Relaxed structures: PtO2

In PtO2, one O atom in 18 was replaced by Cl or Br. All runs used one cell of 27 atoms, in which the atoms and the lattice relaxed.

Cl substituting for O in PtO2 (P-3m1), 1 in 18, spin-polarized, relaxed in PBE+D3(BJ) (VASP):
{"group": "R3m", "cell": {"a": 9.501, "c": 13.074}, "sites": [["Cl", "3a", 0, 0, 0.6678], ["O", "3a", 0, 0, 0.2921], ["O", "3a", 0, 0, 0.9557], ["O", "9b", 0.2208, 0.1104, 0.4858], ["O", "9b", 0.2213, 0.1106, 0.1491], ["O", "9b", 0.2217, 0.1108, 0.8116], ["O", "18c", 0.0007, 0.3373, 0.6259], ["Pt", "9b", 0.1074, 0.5537, 0.2234], ["Pt", "9b", 0.1109, 0.2218, 0.2214], ["Pt", "9b", 0.111, 0.5555, 0.5518]]}

Br substituting for O in PtO2 (P-3m1), 1 in 18, spin-polarized, relaxed in PBE+D3(BJ) (VASP) (doubtful):
{"group": "R3m", "cell": {"a": 9.504, "c": 13.692}, "sites": [["Br", "3a", 0, 0, 0.6748], ["O", "3a", 0, 0, 0.2885], ["O", "3a", 0, 0, 0.9523], ["O", "9b", 0.2199, 0.11, 0.8132], ["O", "9b", 0.2203, 0.1102, 0.4892], ["O", "9b", 0.2213, 0.1107, 0.1516], ["O", "18c", 0.0007, 0.3379, 0.6224], ["Pt", "9b", 0.107, 0.5535, 0.2235], ["Pt", "9b", 0.1109, 0.2218, 0.221], ["Pt", "9b", 0.111, 0.5555, 0.5513]]}
